Mg3Y2CuAu (Amm2)

This crystal was built from Mg3Y2Cu2 (Cmmm) by replacing 50% of the Cu by Au in an ordered pattern.

r2SCAN: meta-GGA DFT (our DFT code), gave the structure
HSE06: hybrid DFT (our DFT code), relaxed for itself
PBEsol: plane-wave DFT (our DFT code), relaxed for itself
HISS+SOC: hybrid DFT (our DFT code), relaxed for itself

Computing times, on virtual CPUs of a shared AMD EPYC server
Method | k-points | One run
r2SCAN (our DFT code) | 10×8×8 | 2.7 min on 1 CPU
r2SCAN (VASP) | 10×8×8 | not given
PBEsol (our DFT code) | 10×8×8 | 1.7 min on 1 CPU
rMS-RPBEl (VASP) | 10×8×8 | not given
r2SCAN+rVV10 (our DFT code) | 10×8×8 | 1.8 min on 1 CPU
HSE06 (our DFT code) | 8×7×7 | 63 s on 8 CPUs
HISS+SOC (our DFT code) | 8×7×7 | 5 min on 16 CPUs
One run is the wall time to compute the 7-atom cell from scratch, at fixed geometry with those k-points, plus any analysis of its bands, orbitals and charges, which differs between methods.

HSE06 tends to make a metal's bands too wide and its moments too large, so a GGA is often nearer to measurement. HISS+SOC tends to make a metal's bands too wide and its moments too large, so a GGA is often nearer to measurement. HISS is a doubly range-separated hybrid on PBE, with exact exchange only at middle range. The density of states is a broadened average over interpolated bands, and can be 20% or more from the value at the Fermi level itself.

{"space_group": "Amm2 (No. 38)", "abc_angstrom": [3.547, 4.451, 20.611], "angles": [90, 90, 90], "sites": [["Mg", "2a", 0, 0, 0.9997], ["Mg", "2b", 0.5, 0, 0.5754], ["Mg", "2b", 0.5, 0, 0.4221], ["Au", "2b", 0.5, 0, 0.7122], ["Cu", "2b", 0.5, 0, 0.2898], ["Y", "2a", 0, 0, 0.828], ["Y", "2a", 0, 0, 0.1728]]}

Property | Method and value
Formation energy (eV/atom) | r2SCAN gives −0.352, HSE06 gives −0.348, PBEsol gives −0.333
Volume per atom (Å³) | r2SCAN gives 23.24, HSE06 gives 23.37, PBEsol gives 22.66, HISS+SOC gives 23.42
Density of states within 0.4 eV of E_F (states/eV per atom) | r2SCAN gives 0.59, HSE06 gives 0.47, PBEsol gives 0.64, HISS+SOC gives 0.44

It has no band gap in r2SCAN. It has none in HSE06 or HISS+SOC either. Local-orbital rev-vdW-DF2 in the program CP2K has no result, as it failed a test of convergence.

At 0 K, PBEsol finds almost no stiffness against one strain. Its r2SCAN energy of mixing from Mg3Y2Cu2 and Mg3Y2Au2 in the Cmmm structure is −3 meV/atom.